ScGa2AlO6 (R-3)

ScGa2AlO6 was derived from InGa2AlO6 (R3; itself made from Al2O3 by substitution) by replacing In by Sc, then rearranging the Al and Sc atoms into a pattern of space group R-3.

The geometry is from PBE (VASP, 520 eV cutoff) under symmetry constraints. Single-point runs followed with the hybrid HSE03 (VASP) and r2SCAN (GPAW). Values from the machine-learned potential SevenNet-0 follow a separate relaxation.

Computing times, on virtual CPUs of a shared server
Method | k-points | One run
PBE (VASP) | 5×5×5 | not given
r2SCAN (GPAW) | 5×5×5 | 24 min on 8 CPUs
HSE03 (VASP) | 3×3×3 | not given
SevenNet-0 | n/a | under 1 s on 1 CPU
One run is the wall time to compute the 20-atom cell from scratch, at fixed geometry with those k-points, plus any analysis of its bands, orbitals and charges, which differs between methods.

{"space_group": "R-3 (No. 148, hexagonal axes)", "abc_angstrom": [5.09, 5.09, 27.354], "angles": [90, 90, 120], "sites": [["O", "18f", 0.0332, 0.3837, 0.0425], ["O", "18f", 0.3565, 0.0111, 0.208], ["Al", "6c", 0, 0, 0.427], ["Sc", "6c", 0, 0, 0.0727], ["Ga", "6c", 0, 0, 0.1791], ["Ga", "6c", 0, 0, 0.3226]]}

Sc has 6 O at 2.05 to 2.16 Å; Al has 6 O at 1.90 to 2.04 Å; Ga has 6 O at 1.95 to 2.18 Å.

At 0 K, PBE finds no imaginary vibration at the zone centre. In PBE another ordering, of space group R3, lies 11 meV/atom lower.

Property | Method and value
Band gap (eV) | PBE gives 3.64, HSE03 gives 5.09, r2SCAN gives 4.33
Formation energy (eV/atom) | PBE gives −2.495, SevenNet-0 gives −2.539
Volume per atom (Å³) | PBE gives 10.23, SevenNet-0 gives 10.20
Bulk modulus (GPa) | PBE gives 194, SevenNet-0 gives 201
Shear modulus (GPa) | PBE gives 83, SevenNet-0 gives 78

In PBE the gap is nearly direct in this ordered cell; the valence edge is mainly O p; the conduction edge is mainly Ga s and O s.